Computed properties of Li2Pb2Se3 (C2/m)

Li2Pb2Se3 was modelled from Li2Sn2Se3 (C2/m) by replacing Sn by Pb.

Structure relaxed by HSE06 in our DFT code. Also run on that structure: MN15-L (VASP). Relaxed separately: r2SCAN (our DFT code) and the machine-learned potential PET-OMAD-S.

Computing times, on virtual CPUs of a shared AMD EPYC server
Method | k-points | One run
HSE06 (our DFT code) | 5×5×3 | 43 s on 2 CPUs
r2SCAN (our DFT code) | 7×7×5 | 59 s on 1 CPU
MN15-L (VASP) | 7×7×5 | not given
B3PW91 (VASP) | 4×4×3 | not given
PET-OMAD-S | n/a | under 1 s on 1 CPU
One run is the wall time to compute the 7-atom cell from scratch, at fixed geometry with those k-points, plus any analysis of its bands, orbitals and charges, which differs between methods. Semilocal runs correct the energies, forces and stresses of HSE06 (our DFT code) for a coarse k-mesh, and a single run's time leaves them out.

Spin-orbit coupling is left out of the properties listed below, though the crystal holds Pb. MN15-L is a nonseparable meta-GGA of the Minnesota family, fitted mostly to molecules. MN15-L typically makes a semiconductor's gap 0.5 eV too narrow.

The crystal is monoclinic (C2/m). Its primitive cell in extended XYZ format, in Å:
7
Lattice="6.9314 -2.1704 -0.0597 6.9314 2.1704 -0.0597 -3.2257 0 6.1368" pbc="T T T"
Li 2.491 0 0.362
Li 8.147 0 5.655
Se 0 0 0
Se 0.713 0 4.352
Se 9.924 0 1.665
Pb 3.486 0 3.962
Pb 7.151 0 2.055

Pb has 5 Se at 2.80 to 3.16 Å.

At 0 K, HSE06 finds no imaginary vibration at the zone centre.

Property | Method and value
Band gap (eV) | HSE06 gives 1.25, r2SCAN gives 0.89, MN15-L gives 0.86
Formation energy (eV/atom) | HSE06 gives −0.901, r2SCAN gives −0.958, PET-OMAD-S gives −0.796
Volume per atom (Å³) | HSE06 gives 26.26, r2SCAN gives 25.91, PET-OMAD-S gives 24.49
Bulk modulus (GPa) | PET-OMAD-S gives 22
Harmonic-mean electron mass (m_e) | r2SCAN gives 0.254, MN15-L gives 0.283
Harmonic-mean hole mass (m_e) | r2SCAN gives 0.59, MN15-L gives 0.66
Shear modulus (GPa) | PET-OMAD-S gives 14

In HSE06 the gap is indirect. LDA in the program VASP disagrees on the band gap, giving 0.12 eV. PBEsol in our DFT code disagrees on the band gap, giving 0.32 eV.